Relaxed structures: SnGe3Si12

In SnGe3Si12, one Si atom in 36 (site 1 of 12) was replaced by Al or P. All runs used one cell of 48 atoms, in which the atoms and the lattice relaxed.

Al substituting for Si (site 1 of 12) in SnGe3Si12 (Cm), 1 in 36, relaxed in PBEsol:
48
Lattice="5.3278 -5.8764 6.7082 -5.3278 -5.8764 -6.7082 7.6905 5.8764 -6.6943" pbc="T T T"
Si 3.625 0.008 -10.902
Si 2.559 -3.92 -8.795
Si 2.559 0.002 -8.795
Si 3.077 -1.959 -7.564
Si 5.394 -1.959 -7.173
Si 5.367 1.946 -7.151
Si -1.298 -3.908 -7.007
Ge 5.945 -3.918 -5.9
Si -0.638 -1.959 -5.876
Ge 5.945 0 -5.9
Ge 5.958 3.918 -5.91
Si -0.687 -5.867 -5.83
Ge 1.726 -1.959 -5.554
Ge 1.705 -5.875 -5.535
Si 8.299 -3.913 -5.399
Si 8.299 -0.004 -5.399
Si 8.317 3.918 -5.385
Ge 2.293 -7.835 -4.187
Ge 2.278 -3.913 -4.179
Si 8.889 -1.959 -4.211
Ge 2.278 -0.004 -4.179
Si 8.953 1.951 -4.194
Si 4.656 -7.835 -3.92
Si 4.643 -3.897 -3.918
Si 4.643 -0.021 -3.918
Si -1.736 -5.88 -3.724
Si -1.166 -7.835 -2.545
Sn 5.351 -5.861 -2.485
Si -1.163 -3.964 -2.492
Sn 5.351 1.943 -2.485
Sn 5.318 -1.959 -2.427
Si 7.854 -1.959 -2.099
Si 1.156 -7.835 -2.044
Si 1.148 -3.939 -2.025
Si 1.148 0.022 -2.025
Si 8.376 -3.909 -0.853
Si 8.376 -0.008 -0.853
Si 1.731 -9.785 -0.799
Si 1.731 -5.885 -0.799
Si 1.691 -1.959 -0.808
Si 10.695 0.013 -0.443
Si 4.029 -5.886 -0.299
Si 3.979 -1.959 -0.255
Si 4.641 -3.927 0.878
Ge 7.033 -3.919 1.173
Al 3.587 -7.835 2.98
Si 3.592 -3.914 2.984
Si 4.164 -5.83 4.217

P substituting for Si (site 1 of 12) in SnGe3Si12 (Cm), 1 in 36, relaxed in PBEsol:
48
Lattice="5.2734 -5.9146 6.589 -5.2734 -5.9146 -6.589 7.6958 5.9146 -6.6421" pbc="T T T"
Si 3.661 -0.01 -10.771
Si 2.596 -3.94 -8.675
Si 2.596 -0.003 -8.675
Si 3.075 -1.972 -7.463
Si 5.39 -1.972 -7.059
Si 5.401 1.983 -7.08
Si -1.317 -3.955 -6.863
Si -0.663 -5.927 -5.762
Ge 5.991 -3.945 -5.845
Ge 5.991 0.002 -5.845
Ge 5.979 3.943 -5.841
Si -0.689 -1.972 -5.745
Ge 1.719 -5.917 -5.468
Ge 1.71 -1.972 -5.454
Si 8.354 -3.953 -5.355
Si 8.354 0.01 -5.355
Si 8.334 3.943 -5.366
Ge 2.297 -7.886 -4.152
Ge 2.305 -3.948 -4.158
Si 8.954 -1.972 -4.176
Ge 2.305 0.005 -4.158
Si 8.934 1.982 -4.182
Si 4.656 -7.886 -3.868
Si 4.665 -3.961 -3.869
Si 4.665 0.018 -3.869
Si -1.725 -5.926 -3.682
Si -1.173 -7.886 -2.471
Si -1.175 -3.95 -2.508
Sn 5.363 -1.972 -2.494
Sn 5.333 -5.93 -2.437
Sn 5.333 1.987 -2.437
Si 7.899 -1.972 -2.073
Si 1.143 -7.886 -2.03
Si 1.149 -3.926 -2.045
Si 1.149 -0.017 -2.045
Si 8.362 -3.952 -0.874
Si 8.362 0.009 -0.874
Si 1.679 -9.865 -0.832
Si 1.679 -5.908 -0.832
Si 1.711 -1.972 -0.824
Si 10.675 -0.012 -0.491
Si 3.956 -5.902 -0.274
Si 4.002 -1.972 -0.322
Si 4.61 -3.931 0.827
Ge 6.992 -3.94 1.121
P 3.554 -7.886 2.923
Si 3.549 -3.931 2.907
Si 4.098 -5.908 4.081
